Relaxed structures: CdSb2

In CdSb2, one Sb atom in 18 was replaced by P or Pb. All runs used one cell of 27 atoms, in which the atoms and the lattice relaxed.

CdSb2 (P-3m1), relaxed in BEEF-vdW (VASP):
{"group": "P-3m1", "cell": {"a": 4.284, "c": 5.762}, "sites": [["Cd", "1a", 0, 0, 0], ["Sb", "2d", "1/3", "2/3", 0.3511]]}

P substituting for Sb in CdSb2 (P-3m1), 1 in 18, relaxed in r2SCAN (VASP):
{"group": "R3m", "cell": {"a": 12.494, "c": 16.62}, "sites": [["Cd", "9b", 0.2053, 0.1026, 0.1167], ["Cd", "9b", 0.2205, 0.1102, 0.4447], ["Cd", "9b", 0.2217, 0.4434, 0.4427], ["P", "3a", 0, 0, 0.2379], ["Sb", "3a", 0, 0, 0.5652], ["Sb", "3a", 0, 0, 0.8932], ["Sb", "9b", 0.104, 0.2079, 0.325], ["Sb", "9b", 0.1094, 0.5547, 0.3315], ["Sb", "9b", 0.1102, 0.2205, 0.9974], ["Sb", "18c", 0.0019, 0.3346, 0.8883]]}

P substituting for Sb in CdSb2 (P-3m1), 1 in 18, relaxed in PBEsol (VASP):
{"group": "R3m", "cell": {"a": 12.338, "c": 16.393}, "sites": [["Cd", "9b", 0.2008, 0.1004, 0.1181], ["Cd", "9b", 0.2179, 0.1089, 0.4447], ["Cd", "9b", 0.2205, 0.4411, 0.4417], ["P", "3a", 0, 0, 0.2333], ["Sb", "3a", 0, 0, 0.5662], ["Sb", "3a", 0, 0, 0.8899], ["Sb", "9b", 0.1045, 0.209, 0.3259], ["Sb", "9b", 0.1054, 0.5527, 0.3341], ["Sb", "9b", 0.1107, 0.2213, 0.9979], ["Sb", "18c", 0.001, 0.3342, 0.8873]]}

P substituting for Sb in CdSb2 (P-3m1), 1 in 18, relaxed in BEEF-vdW (VASP):
{"group": "R3m", "cell": {"a": 12.751, "c": 17.328}, "sites": [["Cd", "9b", 0.2066, 0.1033, 0.1162], ["Cd", "9b", 0.2209, 0.4419, 0.4424], ["Cd", "9b", 0.2219, 0.111, 0.445], ["P", "3a", 0, 0, 0.2408], ["Sb", "3a", 0, 0, 0.5668], ["Sb", "3a", 0, 0, 0.896], ["Sb", "9b", 0.1031, 0.2062, 0.3214], ["Sb", "9b", 0.1102, 0.2204, 0.9942], ["Sb", "9b", 0.1105, 0.5553, 0.328], ["Sb", "18c", 0.002, 0.3344, 0.8925]]}

Pb substituting for Sb in CdSb2 (P-3m1), 1 in 18, relaxed in r2SCAN (VASP):
{"group": "R3m", "cell": {"a": 12.654, "c": 16.566}, "sites": [["Cd", "9b", 0.2175, 0.4351, 0.7757], ["Cd", "9b", 0.2208, 0.4416, 0.111], ["Cd", "9b", 0.2213, 0.4427, 0.4444], ["Pb", "3a", 0, 0, 0.2223], ["Sb", "3a", 0, 0, 0.5532], ["Sb", "3a", 0, 0, 0.889], ["Sb", "9b", 0.1085, 0.5542, 0.9984], ["Sb", "9b", 0.1091, 0.2181, 0.6634], ["Sb", "9b", 0.1106, 0.2211, 0.9983], ["Sb", "18c", 0.0002, 0.3339, 0.5602]]}

Pb substituting for Sb in CdSb2 (P-3m1), 1 in 18, relaxed in PBEsol (VASP):
{"group": "R3m", "cell": {"a": 12.505, "c": 16.334}, "sites": [["Cd", "9b", 0.2169, 0.4338, 0.7757], ["Cd", "9b", 0.2199, 0.4398, 0.1111], ["Cd", "9b", 0.2205, 0.441, 0.4446], ["Pb", "3a", 0, 0, 0.2191], ["Sb", "3a", 0, 0, 0.5505], ["Sb", "3a", 0, 0, 0.8867], ["Sb", "9b", 0.1083, 0.2165, 0.6645], ["Sb", "9b", 0.1097, 0.2194, 0.9997], ["Sb", "9b", 0.1105, 0.5553, 0.0003], ["Sb", "18c", 0.0004, 0.3334, 0.8927]]}

Pb substituting for Sb in CdSb2 (P-3m1), 1 in 18, relaxed in BEEF-vdW (VASP):
{"group": "R3m", "cell": {"a": 13.02, "c": 17.102}, "sites": [["Cd", "9b", 0.217, 0.4339, 0.7759], ["Cd", "9b", 0.2206, 0.4411, 0.4448], ["Cd", "9b", 0.221, 0.442, 0.1103], ["Pb", "3a", 0, 0, 0.2238], ["Sb", "3a", 0, 0, 0.5571], ["Sb", "3a", 0, 0, 0.8917], ["Sb", "9b", 0.1076, 0.5538, 0.9955], ["Sb", "9b", 0.109, 0.2181, 0.6599], ["Sb", "9b", 0.1105, 0.2209, 0.9937], ["Sb", "18c", 0.0002, 0.3338, 0.2311]]}
